Relaxed structures: V4WRu

Films of V4WRu were cut with (110) or (101) faces. Each has the bulk's composition, and bare surfaces. The in-plane lattice was held at the bulk's, and all atoms relaxed.

The (110) surface of V4WRu (P4/mmm), 8.4 Å film, relaxed in r2SCAN:
24
Lattice="9.0734 0 0 0 4.2422 0 0 0 19.3244" pbc="T T F"
V 1.53 0 6.526
V 7.543 0 6.526
W 0 2.121 6.462
V 3.045 2.121 6.547
V 6.029 2.121 6.547
Ru 4.537 0 6.666
W 0 0 8.582
V 3.018 0 8.597
V 6.055 0 8.597
V 1.539 2.121 8.577
Ru 4.537 2.121 8.631
V 7.535 2.121 8.577
V 1.539 0 10.747
Ru 4.537 0 10.693
V 7.535 0 10.747
W 0 2.121 10.743
V 3.018 2.121 10.727
V 6.055 2.121 10.727
Ru 4.537 2.121 12.658
V 3.045 0 12.777
V 6.029 0 12.777
V 1.53 2.121 12.798
V 7.543 2.121 12.798
W 0 0 12.862

The (110) surface of V4WRu (P4/mmm), 8.4 Å film, relaxed in PBEsol:
24
Lattice="9.0163 0 0 0 4.2162 0 0 0 19.3244" pbc="T T F"
V 1.527 0 6.546
V 7.49 0 6.546
W 0 2.108 6.486
V 3.022 2.108 6.566
V 5.994 2.108 6.566
Ru 4.508 0 6.685
W 0 0 8.591
V 2.994 0 8.603
V 6.022 0 8.603
V 1.531 2.108 8.585
Ru 4.508 2.108 8.638
V 7.486 2.108 8.585
V 1.531 0 10.739
Ru 4.508 0 10.686
V 7.486 0 10.739
W 0 2.108 10.734
V 2.994 2.108 10.721
V 6.022 2.108 10.721
Ru 4.508 2.108 12.64
W 0 0 12.839
V 3.022 0 12.758
V 5.994 0 12.758
V 1.527 2.108 12.779
V 7.49 2.108 12.779

The (101) surface of V4WRu (P4/mmm), 11.3 Å film, relaxed in r2SCAN:
24
Lattice="9.5564 0 0 0 2.9997 0 0 0 23.3826" pbc="T T F"
V 1.054 1.5 6.637
V 5.633 0 6.693
W 8.721 0 7.322
Ru 3.906 1.5 7.513
V 6.727 1.5 8.294
V 1.902 0 8.387
V 4.778 0 9.337
V 0.056 1.5 9.317
W 7.685 0 10.246
Ru 2.877 1.5 10.307
V 0.981 0 11.237
V 5.75 1.5 11.201
V 3.866 0 12.146
V 8.653 1.5 12.181
W 6.719 0 13.137
Ru 1.97 1.5 13.075
V 0.069 0 14.046
V 4.791 1.5 14.066
V 2.945 0 14.996
V 7.677 1.5 15.089
Ru 0.941 1.5 15.87
W 5.682 0 16.061
V 8.771 0 16.689
V 3.793 1.5 16.745

The (101) surface of V4WRu (P4/mmm), 11.3 Å film, relaxed in PBEsol:
24
Lattice="9.4964 0 0 0 2.9813 0 0 0 23.3826" pbc="T T F"
V 5.613 0 6.721
V 1.055 1.491 6.669
W 8.66 0 7.352
Ru 3.875 1.491 7.534
V 6.681 1.491 8.317
V 1.89 0 8.405
V 0.059 1.491 9.329
V 4.752 0 9.352
W 7.636 0 10.257
Ru 2.858 1.491 10.316
V 0.969 0 11.236
V 5.708 1.491 11.204
V 3.847 0 12.147
V 8.605 1.491 12.178
W 6.677 0 13.125
Ru 1.958 1.491 13.066
V 0.064 0 14.031
V 4.758 1.491 14.054
V 2.926 0 14.978
V 7.632 1.491 15.065
Ru 0.941 1.491 15.848
W 5.653 0 16.031
V 8.7 0 16.661
V 3.761 1.491 16.713
